Crystal record: TaNbTe (P4mm)

TaNbTe was derived from Ta2S (P4/nmm) by making a 1 + 1 superlattice of Ta and Nb (100) planes, then replacing S by Te.

The geometry is from r2SCAN+D3(BJ) (our DFT code, 500 eV cutoff) under symmetry constraints. Single-point runs followed with the hybrid N12-SX (VASP). Values from the hybrid HSE06+D3(BJ) (our DFT code) and rVV10 (our DFT code) follow a separate relaxation.

Computing times, on virtual CPUs of a shared AMD EPYC server
Method | k-points | One run
r2SCAN+D3(BJ) (our DFT code) | 12×12×4 | 73 s on 1 CPU
r2SCAN+D3(BJ) (GPAW) | 12×12×4 | not given
rVV10 (our DFT code) | 12×12×4 | 48 s on 1 CPU
MS2 (GPAW) | 12×12×4 | not given
N12-SX (VASP) | 10×10×4 | not given
HSE06+D3(BJ) (our DFT code) | 10×10×3 | 67 s on 4 CPUs
One run is the wall time to compute the 6-atom cell from scratch, at fixed geometry with those k-points, plus any analysis of its bands, orbitals and charges, which differs between methods. N12-SX (VASP) takes its exact exchange from every second k-point along each axis.

HSE06+D3(BJ) (our DFT code): In tests on layered crystals, this functional made a layer's own lattice about 1% too small, and put the layers about 3% too close. HSE06+D3(BJ) tends to make a metal's bands too wide and its moments too large, so a GGA is often nearer to measurement. N12-SX tends to make a metal's bands too wide and its moments too large, so a GGA is often nearer to measurement. N12-SX is a screened hybrid of the Minnesota family, on a nonseparable gradient form that was fitted to molecules and solids. The density of states is a broadened average over interpolated bands, and can be 20% or more from the value at the Fermi level itself.

The crystal is tetragonal (P4mm). Its primitive cell in extended XYZ format, in Å:
6
Lattice="-3.4607 0 0 0 0 -3.4607 0 -10.6799 0" pbc="T T T"
Te 0 -3.787 -1.73
Te -1.73 -6.903 0
Nb 0 -0.773 -1.73
Nb 0 -8.351 -1.73
Ta -1.73 -9.931 0
Ta -1.73 -2.295 0

At 0 K, rVV10 finds no imaginary vibration at the zone centre.

Property | Method and value
Formation energy (eV/atom) | r2SCAN+D3(BJ) gives −0.297, HSE06+D3(BJ) gives −0.362, rVV10 gives −0.193
Volume per atom (Å³) | r2SCAN+D3(BJ) gives 21.32, HSE06+D3(BJ) gives 19.71, rVV10 gives 22.43
Bulk modulus (GPa) | HSE06+D3(BJ) gives 110, rVV10 gives 67
Density of states at E_F (states/eV per atom) | r2SCAN+D3(BJ) gives 0.73, HSE06+D3(BJ) gives 0.53, rVV10 gives 0.79, N12-SX gives 0.61
Shear modulus (GPa) | HSE06+D3(BJ) gives 52, rVV10 gives 26
Highest phonon at Γ (cm⁻¹) | HSE06+D3(BJ) gives 252, rVV10 gives 222

It has no band gap in r2SCAN+D3(BJ), and the states at the Fermi level are mainly Nb d and Ta d. It has none in N12-SX or HSE06+D3(BJ) either.